Relaxed structures: Zr4RuRh3

Superlattices of Zr4RuRh3 and Hf4RuRh3 were built with (100) interfaces. Each has n planes of Zr and then n of Hf, and n was varied. Indices refer to the conventional cell of the ordered crystal (Amm2). Each stands free: its atoms and lattice relaxed, so the two kinds of layer share one in-plane lattice. The two pure crystals are given unstrained, in the same structure.

Zr4RuRh3 (Amm2), relaxed in r2SCAN:
{"group": "Amm2", "cell": {"a": 4.436, "b": 3.284, "c": 19.66}, "sites": [["Rh", "2a", 0, 0, 0.3299], ["Rh", "2a", 0, 0, 0.559], ["Rh", "2b", 0.5, 0, 0.6688], ["Ru", "2b", 0.5, 0, 0.442], ["Zr", "2a", 0, 0, 0.1939], ["Zr", "2a", 0, 0, 0.9391], ["Zr", "2b", 0.5, 0, 0.0597], ["Zr", "2b", 0.5, 0, 0.8077]]}

Zr4RuRh3 (Amm2), relaxed in r2SCAN+D3(BJ):
{"group": "Amm2", "cell": {"a": 4.419, "b": 3.267, "c": 19.56}, "sites": [["Rh", "2a", 0, 0, 0.3311], ["Rh", "2b", 0.5, 0, 0.4408], ["Rh", "2b", 0.5, 0, 0.6702], ["Ru", "2a", 0, 0, 0.5582], ["Zr", "2a", 0, 0, 0.1924], ["Zr", "2a", 0, 0, 0.9404], ["Zr", "2b", 0.5, 0, 0.0609], ["Zr", "2b", 0.5, 0, 0.8061]]}

Hf2Zr2RuRh3 (Amm2), 1 + 1 superlattice, relaxed in PBEsol:
{"group": "Amm2", "cell": {"a": 4.407, "b": 3.232, "c": 19.432}, "sites": [["Hf", "2a", 0, 0, 0.192], ["Hf", "2a", 0, 0, 0.9407], ["Rh", "2a", 0, 0, 0.3312], ["Rh", "2b", 0.5, 0, 0.4406], ["Rh", "2b", 0.5, 0, 0.6703], ["Ru", "2a", 0, 0, 0.5584], ["Zr", "2b", 0.5, 0, 0.0606], ["Zr", "2b", 0.5, 0, 0.8063]]}

Hf2Zr2RuRh3 (Amm2), 1 + 1 superlattice, relaxed in r2SCAN+D3(BJ):
{"group": "Amm2", "cell": {"a": 4.422, "b": 3.232, "c": 19.512}, "sites": [["Hf", "2a", 0, 0, 0.1919], ["Hf", "2a", 0, 0, 0.9406], ["Rh", "2a", 0, 0, 0.3313], ["Rh", "2b", 0.5, 0, 0.4407], ["Rh", "2b", 0.5, 0, 0.6704], ["Ru", "2a", 0, 0, 0.5584], ["Zr", "2b", 0.5, 0, 0.0607], ["Zr", "2b", 0.5, 0, 0.806]]}

Hf2Zr2RuRh3 (Cm), 2 + 2 superlattice, relaxed in PBEsol:
{"group": "Cm", "cell": {"a": 19.423, "b": 3.229, "c": 8.825, "beta": 90.0}, "sites": [["Hf", "2a", 0.0602, 0, 0.6256], ["Hf", "2a", 0.1919, 0, 0.8732], ["Hf", "2a", 0.3066, 0.5, 0.6266], ["Hf", "2a", 0.4412, 0.5, 0.8747], ["Rh", "2a", 0.1696, 0.5, 0.6264], ["Rh", "2a", 0.1706, 0.5, 0.1235], ["Rh", "2a", 0.3307, 0, 0.3768], ["Rh", "2a", 0.3315, 0, 0.8733], ["Rh", "2a", 0.4403, 0, 0.1241], ["Rh", "2a", 0.4407, 0, 0.6257], ["Ru", "2a", 0.0582, 0.5, 0.8746], ["Ru", "2a", 0.0584, 0.5, 0.3755], ["Zr", "2a", 0.061, 0, 0.1244], ["Zr", "2a", 0.1923, 0, 0.3769], ["Zr", "2a", 0.3062, 0.5, 0.1233], ["Zr", "2a", 0.4407, 0.5, 0.3753]]}

Hf4RuRh3 (Amm2), relaxed in PBEsol:
{"group": "Amm2", "cell": {"a": 4.406, "b": 3.206, "c": 19.385}, "sites": [["Hf", "2a", 0, 0, 0.1917], ["Hf", "2a", 0, 0, 0.9412], ["Hf", "2b", 0.5, 0, 0.0604], ["Hf", "2b", 0.5, 0, 0.8065], ["Rh", "2a", 0, 0, 0.3312], ["Rh", "2b", 0.5, 0, 0.4406], ["Rh", "2b", 0.5, 0, 0.67], ["Ru", "2a", 0, 0, 0.5583]]}

Hf4RuRh3 (Amm2), relaxed in r2SCAN+D3(BJ):
{"group": "Amm2", "cell": {"a": 4.418, "b": 3.204, "c": 19.452}, "sites": [["Hf", "2a", 0, 0, 0.1917], ["Hf", "2a", 0, 0, 0.9411], ["Hf", "2b", 0.5, 0, 0.0606], ["Hf", "2b", 0.5, 0, 0.8063], ["Rh", "2a", 0, 0, 0.3311], ["Rh", "2b", 0.5, 0, 0.4407], ["Rh", "2b", 0.5, 0, 0.6701], ["Ru", "2a", 0, 0, 0.5584]]}
